Relaxed structures: HfSeH2

In HfSeH2, one Se atom in 16 was replaced by As or Sb. All runs used one cell of 64 atoms, in which the atoms and the lattice relaxed.

HfSeH2 (R3m), relaxed in r2SCAN (our DFT code):
{"group": "R3m", "cell": {"a": 3.475, "c": 13.728}, "sites": [["H", "3a", 0, 0, 0.3885], ["H", "3a", 0, 0, 0.6877], ["Hf", "3a", 0, 0, 0.0004], ["Se", "3a", 0, 0, 0.2029]]}

HfSeH2 (R3m), relaxed in N12 (VASP):
{"group": "R3m", "cell": {"a": 3.406, "c": 13.549}, "sites": [["H", "3a", 0, 0, 0.3106], ["H", "3a", 0, 0, 0.611], ["Hf", "3a", 0, 0, 0.0005], ["Se", "3a", 0, 0, 0.7984]]}

HfSeH2 (R3m), relaxed in r2SCAN+D3(BJ) (our DFT code):
{"group": "R3m", "cell": {"a": 3.458, "c": 13.654}, "sites": [["H", "3a", 0, 0, 0.3887], ["H", "3a", 0, 0, 0.6881], ["Hf", "3a", 0, 0, 0.0003], ["Se", "3a", 0, 0, 0.2024]]}

HfSeH2 (R3m), relaxed in HISS (our DFT code):
{"group": "R3m", "cell": {"a": 3.468, "c": 13.653}, "sites": [["H", "3a", 0, 0, 0.389], ["H", "3a", 0, 0, 0.6873], ["Hf", "3a", 0, 0, 0.0002], ["Se", "3a", 0, 0, 0.203]]}

As substituting for Se in HfSeH2 (R3m), 1 in 16, relaxed in r2SCAN (our DFT code):
{"group": "R3m", "cell": {"a": 13.881, "c": 13.747}, "sites": [["As", "3a", 0, 0, 0.2005], ["H", "3a", 0, 0, 0.3891], ["H", "3a", 0, 0, 0.6898], ["H", "9b", 0.0009, 0.5004, 0.3883], ["H", "9b", 0.0836, 0.1672, 0.3561], ["H", "9b", 0.0837, 0.1673, 0.0551], ["H", "9b", 0.1662, 0.0831, 0.7222], ["H", "9b", 0.167, 0.3341, 0.0218], ["H", "9b", 0.1673, 0.0837, 0.0225], ["H", "18c", 0, 0.2498, 0.6887], ["H", "18c", 0.0012, 0.2518, 0.3882], ["Hf", "3a", 0, 0, 0.0009], ["Hf", "9b", 0.0002, 0.5001, 0.9999], ["Hf", "9b", 0.0833, 0.1667, 0.6667], ["Hf", "9b", 0.1648, 0.0824, 0.3327], ["Hf", "18c", 0.0005, 0.2505, 0.9995], ["Se", "9b", 0.0835, 0.167, 0.8691], ["Se", "9b", 0.1666, 0.0833, 0.5361], ["Se", "9b", 0.1667, 0.3334, 0.5359], ["Se", "18c", 0.0003, 0.2494, 0.2022]]}

As substituting for Se in HfSeH2 (R3m), 1 in 16, relaxed in PBEsol (our DFT code):
{"group": "R3m", "cell": {"a": 13.741, "c": 13.604}, "sites": [["As", "3a", 0, 0, 0.1984], ["H", "3a", 0, 0, 0.39], ["H", "3a", 0, 0, 0.6916], ["H", "9b", 0.0007, 0.5003, 0.3891], ["H", "9b", 0.0834, 0.1668, 0.0559], ["H", "9b", 0.0836, 0.1672, 0.358], ["H", "9b", 0.1662, 0.0831, 0.7231], ["H", "9b", 0.167, 0.3341, 0.0236], ["H", "9b", 0.1672, 0.0836, 0.0244], ["H", "18c", 0, 0.2498, 0.6906], ["H", "18c", 0.0009, 0.2514, 0.3891], ["Hf", "3a", 0, 0, 0.9993], ["Hf", "9b", 0.0002, 0.5001, 0.9989], ["Hf", "9b", 0.0833, 0.1666, 0.6658], ["Hf", "9b", 0.165, 0.0825, 0.3321], ["Hf", "18c", 0.0005, 0.2505, 0.9985], ["Se", "9b", 0.0836, 0.1671, 0.8672], ["Se", "9b", 0.1667, 0.0833, 0.5344], ["Se", "9b", 0.1667, 0.3334, 0.5342], ["Se", "18c", 0.0003, 0.2491, 0.2005]]}

As substituting for Se in HfSeH2 (R3m), 1 in 16, relaxed in N12 (VASP):
{"group": "R3m", "cell": {"a": 13.595, "c": 13.56}, "sites": [["As", "3a", 0, 0, 0.1978], ["H", "3a", 0, 0, 0.3895], ["H", "3a", 0, 0, 0.6929], ["H", "9b", 0.0005, 0.5003, 0.3885], ["H", "9b", 0.0834, 0.1669, 0.0553], ["H", "9b", 0.0836, 0.1672, 0.3593], ["H", "9b", 0.1663, 0.0832, 0.7225], ["H", "9b", 0.1671, 0.3342, 0.0243], ["H", "9b", 0.1673, 0.0837, 0.0258], ["H", "18c", 0.0007, 0.2512, 0.3885], ["H", "18c", 0.0835, 0.4168, 0.3583], ["Hf", "3a", 0, 0, 0.999], ["Hf", "9b", 0.0003, 0.5002, 0.9986], ["Hf", "9b", 0.0833, 0.1666, 0.6655], ["Hf", "9b", 0.1649, 0.0824, 0.3317], ["Hf", "18c", 0.0005, 0.2506, 0.9982], ["Se", "9b", 0, 0.5, 0.2008], ["Se", "9b", 0.0836, 0.1672, 0.8671], ["Se", "9b", 0.1667, 0.0834, 0.5344], ["Se", "18c", 0.0003, 0.2489, 0.2003]]}

As substituting for Se in HfSeH2 (R3m), 1 in 16, relaxed in r2SCAN+D3(BJ) (our DFT code):
{"group": "R3m", "cell": {"a": 13.813, "c": 13.67}, "sites": [["As", "3a", 0, 0, 0.2], ["H", "3a", 0, 0, 0.3893], ["H", "3a", 0, 0, 0.6902], ["H", "9b", 0.0008, 0.5004, 0.3884], ["H", "9b", 0.0836, 0.1672, 0.3566], ["H", "9b", 0.0836, 0.1672, 0.0552], ["H", "9b", 0.1662, 0.0831, 0.7224], ["H", "9b", 0.167, 0.3341, 0.0223], ["H", "9b", 0.1673, 0.0837, 0.0229], ["H", "18c", 0, 0.2498, 0.6892], ["H", "18c", 0.0011, 0.2517, 0.3884], ["Hf", "3a", 0, 0, 0.0007], ["Hf", "9b", 0.0002, 0.5001, 0.9998], ["Hf", "9b", 0.0833, 0.1667, 0.6666], ["Hf", "9b", 0.1649, 0.0824, 0.3327], ["Hf", "18c", 0.0005, 0.2505, 0.9994], ["Se", "9b", 0.0835, 0.167, 0.8685], ["Se", "9b", 0.1666, 0.0833, 0.5356], ["Se", "9b", 0.1667, 0.3334, 0.5354], ["Se", "18c", 0.0003, 0.2493, 0.2017]]}

Sb substituting for Se in HfSeH2 (R3m), 1 in 16, spin-polarized, relaxed in r2SCAN (our DFT code):
{"group": "R3m", "cell": {"a": 13.899, "c": 13.847}, "sites": [["H", "3a", 0, 0, 0.3894], ["H", "3a", 0, 0, 0.6893], ["H", "9b", 0.0015, 0.5007, 0.6898], ["H", "9b", 0.0828, 0.1657, 0.0517], ["H", "9b", 0.0836, 0.1672, 0.3575], ["H", "9b", 0.1665, 0.0833, 0.7224], ["H", "9b", 0.1666, 0.0833, 0.0186], ["H", "9b", 0.1671, 0.3341, 0.721], ["H", "18c", 0.0003, 0.2523, 0.3893], ["H", "18c", 0.0003, 0.2501, 0.6887], ["Hf", "3a", 0, 0, 0.9916], ["Hf", "9b", 0.0001, 0.5001, 0.0009], ["Hf", "9b", 0.0834, 0.1669, 0.6669], ["Hf", "9b", 0.1685, 0.0843, 0.3373], ["Hf", "18c", 0.0001, 0.25, 0.9991], ["Sb", "3a", 0, 0, 0.1949], ["Se", "9b", 0.0005, 0.5002, 0.2029], ["Se", "9b", 0.0848, 0.1696, 0.8671], ["Se", "9b", 0.1669, 0.0834, 0.5377], ["Se", "18c", 0.0004, 0.2491, 0.2038]]}

Sb substituting for Se in HfSeH2 (R3m), 1 in 16, spin-polarized, relaxed in PBEsol (our DFT code):
{"group": "R3m", "cell": {"a": 13.758, "c": 13.699}, "sites": [["H", "3a", 0, 0, 0.3903], ["H", "3a", 0, 0, 0.691], ["H", "9b", 0.0015, 0.5008, 0.6919], ["H", "9b", 0.0825, 0.1649, 0.0524], ["H", "9b", 0.0835, 0.167, 0.359], ["H", "9b", 0.1663, 0.0832, 0.0208], ["H", "9b", 0.1664, 0.0832, 0.7232], ["H", "9b", 0.167, 0.3339, 0.7218], ["H", "18c", 0.0003, 0.2502, 0.6904], ["H", "18c", 0.0003, 0.2522, 0.3902], ["Hf", "3a", 0, 0, 0.9901], ["Hf", "9b", 0.0002, 0.5001, 0], ["Hf", "9b", 0.0834, 0.1669, 0.6659], ["Hf", "9b", 0.1686, 0.0843, 0.3366], ["Hf", "18c", 0.0001, 0.25, 0.9983], ["Sb", "3a", 0, 0, 0.1931], ["Se", "9b", 0.0004, 0.5002, 0.2012], ["Se", "9b", 0.085, 0.1699, 0.8653], ["Se", "9b", 0.167, 0.0835, 0.536], ["Se", "18c", 0.0004, 0.2488, 0.202]]}

Sb substituting for Se in HfSeH2 (R3m), 1 in 16, spin-polarized, relaxed in N12 (VASP):
{"group": "R3m", "cell": {"a": 13.612, "c": 13.66}, "sites": [["H", "3a", 0, 0, 0.3899], ["H", "3a", 0, 0, 0.6925], ["H", "9b", 0.0015, 0.5008, 0.6929], ["H", "9b", 0.0823, 0.1646, 0.0517], ["H", "9b", 0.0835, 0.167, 0.3601], ["H", "9b", 0.1665, 0.0832, 0.0216], ["H", "9b", 0.1666, 0.0833, 0.7227], ["H", "9b", 0.1669, 0.3339, 0.7212], ["H", "18c", 0.0003, 0.2502, 0.6913], ["H", "18c", 0.0003, 0.2521, 0.3896], ["Hf", "3a", 0, 0, 0.9898], ["Hf", "9b", 0.0002, 0.5001, 0.9998], ["Hf", "9b", 0.0834, 0.1669, 0.6658], ["Hf", "9b", 0.1685, 0.0843, 0.3362], ["Hf", "18c", 0.0001, 0.2501, 0.9978], ["Sb", "3a", 0, 0, 0.1924], ["Se", "9b", 0.0005, 0.5003, 0.2012], ["Se", "9b", 0.085, 0.17, 0.8651], ["Se", "9b", 0.1669, 0.0835, 0.536], ["Se", "18c", 0.0005, 0.2486, 0.202]]}

Sb substituting for Se in HfSeH2 (R3m), 1 in 16, spin-polarized, relaxed in r2SCAN+D3(BJ) (our DFT code):
{"group": "R3m", "cell": {"a": 13.831, "c": 13.767}, "sites": [["H", "3a", 0, 0, 0.3897], ["H", "3a", 0, 0, 0.6898], ["H", "9b", 0.0015, 0.5007, 0.6903], ["H", "9b", 0.0827, 0.1654, 0.0519], ["H", "9b", 0.0836, 0.1672, 0.358], ["H", "9b", 0.1665, 0.0833, 0.7226], ["H", "9b", 0.1666, 0.0833, 0.0189], ["H", "9b", 0.1671, 0.3341, 0.7212], ["H", "18c", 0.0003, 0.2501, 0.6891], ["H", "18c", 0.0003, 0.2523, 0.3895], ["Hf", "3a", 0, 0, 0.9913], ["Hf", "9b", 0.0002, 0.5001, 0.0008], ["Hf", "9b", 0.0834, 0.1669, 0.6668], ["Hf", "9b", 0.1685, 0.0843, 0.3373], ["Hf", "18c", 0.0001, 0.25, 0.9991], ["Sb", "3a", 0, 0, 0.1945], ["Se", "9b", 0.0004, 0.5002, 0.2024], ["Se", "9b", 0.0849, 0.1697, 0.8665], ["Se", "9b", 0.1669, 0.0834, 0.5371], ["Se", "18c", 0.0004, 0.249, 0.2032]]}

Sb substituting for Se in HfSeH2 (R3m), 1 in 16, spin-polarized, relaxed in HISS (our DFT code):
{"group": "R3m", "cell": {"a": 13.878, "c": 13.747}, "sites": [["H", "3a", 0, 0, 0.3895], ["H", "3a", 0, 0, 0.6891], ["H", "9b", 0.0016, 0.5008, 0.6895], ["H", "9b", 0.0828, 0.1656, 0.0524], ["H", "9b", 0.0837, 0.1674, 0.3574], ["H", "9b", 0.1665, 0.0832, 0.0181], ["H", "9b", 0.1668, 0.0834, 0.7226], ["H", "9b", 0.1671, 0.3342, 0.7215], ["H", "18c", 0.0002, 0.2522, 0.3897], ["H", "18c", 0.0004, 0.2501, 0.6883], ["Hf", "3a", 0, 0, 0.9915], ["Hf", "9b", 0.0001, 0.5, 0.0008], ["Hf", "9b", 0.0834, 0.1669, 0.6667], ["Hf", "9b", 0.1686, 0.0843, 0.337], ["Hf", "18c", 0, 0.25, 0.9992], ["Sb", "3a", 0, 0, 0.1952], ["Se", "9b", 0.0005, 0.5003, 0.2029], ["Se", "9b", 0.0849, 0.1697, 0.8671], ["Se", "9b", 0.1666, 0.0833, 0.5376], ["Se", "18c", 0.0005, 0.2493, 0.2038]]}
